Relaxed structures: SnS

Biaxial strain was applied to SnS in the (100) plane. Positive strain is tensile. The atoms and the rest of the lattice relaxed, so that the only stress is the imposed one.

SnS (Cmcm), unstable to distortion according to a learned potential, relaxed in PBEsol (Quantum ESPRESSO):
{"group": "Cmcm", "cell": {"a": 4.035, "b": 11.278, "c": 4.034}, "sites": [["S", "4c", 0, 0.3527, 0.75], ["Sn", "4c", 0, 0.1231, 0.75]]}

SnS (Cmcm), -0.5% biaxial strain in the (100) plane, relaxed in PBEsol (Quantum ESPRESSO):
{"group": "Cmcm", "cell": {"a": 4.049, "b": 11.225, "c": 4.015}, "sites": [["S", "4c", 0, 0.3534, 0.75], ["Sn", "4c", 0, 0.1228, 0.75]]}

SnS (Cmcm), -1% biaxial strain in the (100) plane, relaxed in PBEsol (Quantum ESPRESSO):
{"group": "Cmcm", "cell": {"a": 4.063, "b": 11.169, "c": 3.995}, "sites": [["S", "4c", 0, 0.3541, 0.75], ["Sn", "4c", 0, 0.1226, 0.75]]}

SnS (Cmcm), -1.5% biaxial strain in the (100) plane, relaxed in PBEsol (Quantum ESPRESSO):
{"group": "Cmcm", "cell": {"a": 4.077, "b": 11.112, "c": 3.974}, "sites": [["S", "4c", 0, 0.3549, 0.75], ["Sn", "4c", 0, 0.1224, 0.75]]}

SnS (Cmcm), -1.5% biaxial strain in the (100) plane, other dimensions held, relaxed in PBEsol (Quantum ESPRESSO):
{"group": "Cmcm", "cell": {"a": 4.035, "b": 11.112, "c": 3.974}, "sites": [["S", "4c", 0, 0.3546, 0.75], ["Sn", "4c", 0, 0.1217, 0.75]]}
